Crystal record: RhIr3O8 (Cmmm)

The starting structure is that of IrO2 (P4_2/mnm), with 1/4 of the Ir replaced by Rh in one ordered arrangement.

PBEsol: plane-wave DFT (VASP), gave the structure
MACE-MPA-0: machine-learned potential, relaxed for itself

Computing times, on virtual CPUs of a shared server
Method | k-points | One run
PBEsol (VASP) | 7×7×5 | 3.6 min on 2 CPUs
MACE-MPA-0 | n/a | under 1 s on 1 CPU
One run is the wall time to compute the 12-atom cell from scratch, at fixed geometry with those k-points, plus any analysis of its bands, orbitals and charges, which differs between methods.

The density of states is a broadened average over interpolated bands, and can be 20% or more from the value at the Fermi level itself. The k-mesh alone can make changes of about 3% in the density of states, so its trend here is hardly resolved.

The crystal is orthorhombic (Cmmm). Its primitive cell in extended XYZ format, in Å:
12
Lattice="0 3.1755 -3.1635 0 -3.1755 -3.1635 -6.286 0 0" pbc="T T T"
O -4.716 0 -1.947
O 0 -1.958 -3.163
O -4.716 0 -4.38
O 0 1.958 -3.163
O -1.57 0 -1.947
O -3.143 -1.964 -3.163
O -1.57 0 -4.38
O -3.143 1.964 -3.163
Rh -3.143 0 -3.163
Ir 0 0 -3.163
Ir -4.708 0 0
Ir -1.578 0 0

Property | PBEsol | MACE-MPA-0
Formation energy (eV/atom) | −0.917 | −0.948
Volume per atom (Å³) | 10.52 | 11.06
Bulk modulus (GPa) | n/a | 240
Density of states within 0.4 eV of E_F (states/eV per atom) | 0.48 | n/a

It has no band gap in PBEsol, and the states at the Fermi level are mainly Ir d and O p.

At 0 K, MACE-MPA-0 finds no imaginary vibration in a supercell of 48 atoms.